Relaxed structures: BeSO4

In BeSO4, every Be atom was replaced by Mg, Zn or Cd. Each began in the structure of BeSO4, and the atoms and the lattice relaxed within its symmetry.

BeSO4 (I-4), relaxed in TPSS (VASP):
{"group": "I-4", "cell": {"a": 4.619, "c": 6.963}, "sites": [["Be", "2d", 0, 0.5, 0.75], ["O", "8g", 0.124, 0.2341, 0.8802], ["S", "2a", 0, 0, 0]]}

MgSO4 (I-4), relaxed in TPSS (VASP):
{"group": "I-4", "cell": {"a": 5.29, "c": 7.698}, "sites": [["Mg", "2d", 0, 0.5, 0.75], ["O", "8g", 0.0944, 0.2093, 0.8901], ["S", "2a", 0, 0, 0]]}

ZnSO4 (I-4), relaxed in TPSS (VASP):
{"group": "I-4", "cell": {"a": 5.049, "c": 7.573}, "sites": [["O", "8g", 0.1363, 0.2022, 0.8895], ["S", "2a", 0, 0, 0], ["Zn", "2d", 0, 0.5, 0.75]]}

CdSO4 (I-4), relaxed in TPSS (VASP):
{"group": "I-4", "cell": {"a": 5.398, "c": 7.839}, "sites": [["Cd", "2d", 0, 0.5, 0.75], ["O", "8g", 0.1406, 0.1802, 0.893], ["S", "2a", 0, 0, 0]]}
